Relaxed structures: Ti2IrCo

In Ti2IrCo, one Ti atom in 16 was replaced by Zr or Ta. All runs used one cell of 32 atoms, in which the atoms and the lattice relaxed.

Zr substituting for Ti in Ti2IrCo (R-3m), 1 in 16, spin-polarized, relaxed in PBEsol:
{"group": "R3m", "cell": {"a": 8.589, "c": 21.045}, "sites": [["Co", "3a", 0, 0, 0.5007], ["Co", "3a", 0, 0, 0.9951], ["Co", "9b", 0.0106, 0.5053, 0.5019], ["Co", "9b", 0.1669, 0.3339, 0.3329], ["Ir", "3a", 0, 0, 0.2524], ["Ir", "3a", 0, 0, 0.7497], ["Ir", "9b", 0.0007, 0.5003, 0.2501], ["Ir", "9b", 0.17, 0.3401, 0.0825], ["Ti", "3a", 0, 0, 0.3751], ["Ti", "3a", 0, 0, 0.625], ["Ti", "3a", 0, 0, 0.8749], ["Ti", "9b", 0.0003, 0.5002, 0.625], ["Ti", "9b", 0.0029, 0.5015, 0.3744], ["Ti", "9b", 0.1668, 0.3337, 0.4583], ["Ti", "9b", 0.1681, 0.3363, 0.2091], ["Zr", "3a", 0, 0, 0.1248]]}

Ta substituting for Ti in Ti2IrCo (R-3m), 1 in 16, spin-polarized, relaxed in PBEsol:
{"group": "R3m", "cell": {"a": 8.571, "c": 21.0}, "sites": [["Co", "3a", 0, 0, 0.4996], ["Co", "3a", 0, 0, 0.9987], ["Co", "9b", 0.001, 0.5005, 0.0001], ["Co", "9b", 0.0024, 0.5012, 0.5005], ["Ir", "3a", 0, 0, 0.2508], ["Ir", "3a", 0, 0, 0.75], ["Ir", "9b", 0.1667, 0.3333, 0.5833], ["Ir", "9b", 0.1677, 0.3355, 0.0831], ["Ta", "3a", 0, 0, 0.1249], ["Ti", "3a", 0, 0, 0.3751], ["Ti", "3a", 0, 0, 0.6249], ["Ti", "3a", 0, 0, 0.875], ["Ti", "9b", 0.0002, 0.5001, 0.6249], ["Ti", "9b", 0.0018, 0.5009, 0.3746], ["Ti", "9b", 0.1668, 0.3336, 0.4583], ["Ti", "9b", 0.1676, 0.3351, 0.2088]]}
